Computed properties of C4H12AuN2O6 (C2/c)

This crystal was modelled from C4H12CuN2O6 (C2/c) by replacing Cu by Au.

Method
Our DFT code relaxed the cell in rVV10, with our DFT code's soft PAW datasets, plane waves to 420 eV, Gaussian smearing of 0.1 eV. A copy was also relaxed with r2SCAN+D3(BJ) (our DFT code).

Computing times, on virtual CPUs of a shared AMD EPYC server
Method | k-points | One run
rVV10 (our DFT code) | 7×7×3 | 2 min on 2 CPUs
r2SCAN+D3(BJ) (our DFT code) | 7×7×3 | 79 s on 2 CPUs
TM (VASP) | 7×7×3 | not given
HSEsol (our DFT code) | 4×4×2 | 71 s on 8 CPUs
HSE06+D3(BJ) (our DFT code) | 7×7×3 | 97 s on 16 CPUs
One run is the wall time to compute the 50-atom cell from scratch, at fixed geometry with those k-points, plus any analysis of its bands, orbitals and charges, which differs between methods.

A machine-learned potential finds that this structure, once disturbed, distorts and gains at least 9 meV per atom. The formation energy's elemental references include diamond-cubic C. The density of states is a broadened average over interpolated bands, and can be 20% or more from the value at the Fermi level itself.

Structure
data_C4H12AuN2O6
_symmetry_space_group_name_H-M 'C2/c'
_symmetry_Int_Tables_number 15
_cell_length_a 14.536
_cell_length_b 5.604
_cell_length_c 11.782
_cell_angle_alpha 90
_cell_angle_beta 115.2
_cell_angle_gamma 90
loop_
_atom_site_label
_atom_site_fract_x
_atom_site_fract_y
_atom_site_fract_z
H1 0.3709 0.1153 0.0854
H2 0.1091 0.4224 0.2938
H3 0.0554 0.3735 0.3927
H4 0.0397 0.1479 0.656
H5 0.1479 0.0183 0.7807
H6 0.3607 0.0729 0.3554
C1 0.115 0.1194 0.0991
C2 0.1192 0.0909 0.6848
N1 0.1193 0.439 0.3855
O1 0.1461 0.1007 0.014
O2 0.0747 0.3101 0.1176
O3 0.3179 0.215 0.3153
Au1 0.25 0.75 0

Properties
Property | rVV10 | r2SCAN+D3(BJ)
Formation energy (eV/atom) | −0.616 | −0.604
Volume per atom (Å³) | 8.68 | 8.40
Density of states within 0.4 eV of E_F (states/eV per atom) | 0.11 | 0.11
Highest phonon at Γ (cm⁻¹) | 3316 | n/a

It has no band gap in rVV10, and the states at the Fermi level are mainly Au d and O p. It has none in HSE06+D3(BJ) either.

Stability
At 0 K, rVV10 finds no imaginary vibration at the zone centre, though r2SCAN+D3(BJ) finds it unstable against strain.